Relaxed structures: Zn2SSe

One point defect at a time was put into Zn2SSe: Zn vacancy; Se vacancy; Cu interstitial. The perfect cell has 32 atoms. Its lattice was held, and the atoms relaxed.

A neutral Se vacancy in Zn2SSe (P-4m2), 32-atom cell, relaxed in PBEsol (Quantum ESPRESSO):
{"group": "Fmm2", "cell": {"a": 15.533, "b": 15.533, "c": 10.98}, "sites": [["S", "16e", 0.1233, 0.1215, 0.4996], ["S", "16e", 0.1265, 0.124, 0.9999], ["Se", "4a", 0, 0, 0.2474], ["Se", "8b", 0.25, 0.25, 0.2512], ["Se", "8c", 0, 0.2477, 0.7443], ["Se", "8d", 0.2343, 0, 0.7414], ["Zn", "8c", 0, 0.1266, 0.3796], ["Zn", "8c", 0, 0.137, 0.8944], ["Zn", "8d", 0.0823, 0, 0.6345], ["Zn", "8d", 0.1312, 0, 0.1234], ["Zn", "16e", 0.1277, 0.2465, 0.6143], ["Zn", "16e", 0.2474, 0.1206, 0.3786]]}

A neutral Cu interstitial in Zn2SSe (P-4m2), 32-atom cell, relaxed in PBEsol (Quantum ESPRESSO):
{"group": "Fmm2", "cell": {"a": 15.533, "b": 15.533, "c": 10.98}, "sites": [["Cu", "4a", 0, 0, 0.7396], ["S", "8d", 0.1235, 0, 0.1266], ["S", "8d", 0.1293, 0, 0.6213], ["S", "16e", 0.1261, 0.2496, 0.1254], ["Se", "8c", 0, 0.1256, 0.374], ["Se", "8c", 0, 0.1283, 0.8787], ["Se", "16e", 0.2499, 0.1254, 0.8744], ["Zn", "4a", 0, 0, 0.0094], ["Zn", "4a", 0, 0, 0.5021], ["Zn", "8b", 0.25, 0.25, 0.0061], ["Zn", "8c", 0, 0.2447, 0.5142], ["Zn", "8d", 0.2436, 0, 0.0031], ["Zn", "16e", 0.1252, 0.125, 0.2431], ["Zn", "16e", 0.1264, 0.1264, 0.7424]]}
